Relaxed structures: MgPb2SSe2

One point defect at a time was put into MgPb2SSe2: Pb-on-Mg antisite; S vacancy; H interstitial. The perfect cell has 24 atoms. Its lattice was held, and the atoms relaxed.

A neutral Pb-on-Mg antisite in MgPb2SSe2 (P-3m1), 24-atom cell, relaxed in r2SCAN (VASP):
{"group": "P-3m1", "cell": {"a": 8.278, "c": 10.308}, "sites": [["Mg", "3f", 0, 0.5, 0.5], ["Pb", "1b", 0, 0, 0.5], ["Pb", "2d", "1/3", "2/3", 0.8356], ["Pb", "6i", 0.1674, 0.3348, 0.1685], ["S", "1a", 0, 0, 0], ["S", "3e", 0, 0.5, 0], ["Se", "2d", "1/3", "2/3", 0.3572], ["Se", "6i", 0.1764, 0.3527, 0.6497]]}

A neutral Pb-on-Mg antisite in MgPb2SSe2 (P-3m1), 24-atom cell, relaxed in PBE (VASP):
{"group": "P-3m1", "cell": {"a": 8.341, "c": 10.342}, "sites": [["Mg", "3f", 0, 0.5, 0.5], ["Pb", "1b", 0, 0, 0.5], ["Pb", "2d", "1/3", "2/3", 0.8366], ["Pb", "6i", 0.1673, 0.3347, 0.1684], ["S", "1a", 0, 0, 0], ["S", "3e", 0, 0.5, 0], ["Se", "2d", "1/3", "2/3", 0.3575], ["Se", "6i", 0.1765, 0.3529, 0.6498]]}

A neutral S vacancy in MgPb2SSe2 (P-3m1), 24-atom cell, relaxed in r2SCAN (VASP):
{"group": "P-3m1", "cell": {"a": 8.278, "c": 10.308}, "sites": [["Mg", "1b", 0, 0, 0.5], ["Mg", "3f", 0, 0.5, 0.5], ["Pb", "2d", "1/3", "2/3", 0.8296], ["Pb", "6i", 0.1621, 0.3241, 0.1657], ["S", "3e", 0, 0.5, 0], ["Se", "2d", "1/3", "2/3", 0.3543], ["Se", "6i", 0.1662, 0.3323, 0.6426]]}

A neutral S vacancy in MgPb2SSe2 (P-3m1), 24-atom cell, relaxed in PBE (VASP):
{"group": "P-3m1", "cell": {"a": 8.341, "c": 10.342}, "sites": [["Mg", "1b", 0, 0, 0.5], ["Mg", "3f", 0, 0.5, 0.5], ["Pb", "2d", "1/3", "2/3", 0.8306], ["Pb", "6i", 0.1622, 0.3244, 0.1659], ["S", "3e", 0, 0.5, 0], ["Se", "2d", "1/3", "2/3", 0.3551], ["Se", "6i", 0.166, 0.3321, 0.6427]]}

A neutral H interstitial in MgPb2SSe2 (P-3m1), 24-atom cell, relaxed in r2SCAN (VASP):
25
Lattice="8.2785 0 0 -4.1392 7.1694 0 0 0 10.3084" pbc="T T T"
S 2.13 3.479 0
H 1.446 4.665 0
S -4.111 7.129 0.012
S 0.042 7.097 0
Pb -2.001 5.934 1.72
Pb 0.011 2.334 1.784
Pb 4.247 2.326 1.826
Pb 2.172 6.071 1.949
Se 2.088 1.148 3.701
Se 6.227 1.177 3.741
Se 0.026 4.744 3.714
Se 4.174 4.726 3.725
Mg 4.151 7.13 5.145
Mg 2.101 3.531 5.154
Mg -2.041 3.555 5.164
Mg 0.018 7.138 5.154
Se 0.029 2.333 6.584
Se 4.171 2.351 6.608
Se -2.063 5.95 6.567
Se 2.087 5.934 6.594
Pb -0.135 4.739 8.36
Pb 2.072 1.07 8.482
Pb 4.182 4.742 8.524
Pb 6.21 1.115 8.589
S 6.23 3.54 10.296

A neutral H interstitial in MgPb2SSe2 (P-3m1), 24-atom cell, relaxed in PBE (VASP):
25
Lattice="8.3413 0 0 -4.1707 7.2238 0 0 0 10.342" pbc="T T T"
S 2.143 3.512 0
H 1.453 4.707 0
S 0.048 7.14 0
S -4.14 7.182 0.013
Pb -2.017 5.977 1.726
Pb 4.282 2.343 1.829
Pb 0.009 2.35 1.788
Pb 2.19 6.122 1.955
Se 2.103 1.156 3.712
Se 0.027 4.778 3.727
Se 4.207 4.758 3.736
Se 6.272 1.193 3.758
Mg -2.054 3.585 5.186
Mg 2.117 3.556 5.171
Mg 0.019 7.191 5.171
Mg 4.179 7.183 5.156
Se 0.032 2.348 6.606
Se 4.203 2.368 6.63
Se -2.083 6.001 6.584
Se 2.104 5.978 6.615
Pb -0.141 4.777 8.387
Pb 2.086 1.075 8.513
Pb 6.259 1.123 8.616
Pb 4.216 4.779 8.554
S 6.277 3.565 10.329
